Relaxed structures: FeRh4AgGa2

In FeRh4AgGa2, every Rh atom was replaced by Co, Ir or Pt. Each began in the structure of FeRh4AgGa2, and the atoms and the lattice relaxed within its symmetry.

FeCo4AgGa2 (P4/mmm), held on the lattice of FeRh4AgGa2, spin-polarized, relaxed in PBEsol (VASP):
{"group": "P4/mmm", "cell": {"a": 4.212, "c": 6.195}, "sites": [["Ag", "1d", 0.5, 0.5, 0.5], ["Co", "4i", 0, 0.5, 0.2251], ["Fe", "1a", 0, 0, 0], ["Ga", "1b", 0, 0, 0.5], ["Ga", "1c", 0.5, 0.5, 0]]}
